Relaxed structures: Mg2CoSn

In Mg2CoSn, every Mg atom was replaced by Al, Zn, Cd or In. Each began in the structure of Mg2CoSn, and the atoms and the lattice relaxed within its symmetry.

Mg2CoSn (P63/mmc), relaxed in PBEsol (VASP):
{"group": "P6_3/mmc", "cell": {"a": 4.382, "c": 8.584}, "sites": [["Co", "2c", "1/3", "2/3", 0.25], ["Mg", "4f", "1/3", "2/3", 0.5757], ["Sn", "2b", 0, 0, 0.25]]}

Al2CoSn (P63/mmc), unstable to distortion according to a learned potential, relaxed in r2SCAN (VASP):
{"group": "P6_3/mmc", "cell": {"a": 4.418, "c": 7.474}, "sites": [["Al", "4f", "1/3", "2/3", 0.5698], ["Co", "2c", "1/3", "2/3", 0.25], ["Sn", "2b", 0, 0, 0.25]]}

Zn2CoSn (P63/mmc), unstable to distortion according to a learned potential, relaxed in r2SCAN (VASP):
{"group": "P6_3/mmc", "cell": {"a": 4.24, "c": 8.016}, "sites": [["Co", "2c", "1/3", "2/3", 0.25], ["Sn", "2b", 0, 0, 0.25], ["Zn", "4f", "1/3", "2/3", 0.5629]]}

Cd2CoSn (P63/mmc), relaxed in r2SCAN (VASP):
{"group": "P6_3/mmc", "cell": {"a": 4.42, "c": 8.893}, "sites": [["Cd", "4f", "1/3", "2/3", 0.5694], ["Co", "2c", "1/3", "2/3", 0.25], ["Sn", "2b", 0, 0, 0.25]]}

In2CoSn (P63/mmc), spin-polarized, unstable to distortion according to a learned potential, relaxed in r2SCAN (VASP) (doubtful):
{"group": "P6_3/mmc", "cell": {"a": 4.616, "c": 8.976}, "sites": [["Co", "2c", "1/3", "2/3", 0.25], ["In", "4f", "1/3", "2/3", 0.5711], ["Sn", "2b", 0, 0, 0.25]]}

Al2CoSn (P63/mmc), held on the lattice of Mg2CoSn, spin-polarized, relaxed in PBEsol (VASP):
{"group": "P6_3/mmc", "cell": {"a": 4.382, "c": 8.584}, "sites": [["Al", "4f", "1/3", "2/3", 0.5667], ["Co", "2c", "1/3", "2/3", 0.25], ["Sn", "2b", 0, 0, 0.25]]}

Al2CoSn (P63/mmc), held on the lattice of Mg2CoSn, spin-polarized, relaxed in r2SCAN (VASP) (doubtful):
{"group": "P6_3/mmc", "cell": {"a": 4.39, "c": 8.638}, "sites": [["Al", "4f", "1/3", "2/3", 0.5673], ["Co", "2c", "1/3", "2/3", 0.25], ["Sn", "2b", 0, 0, 0.25]]}
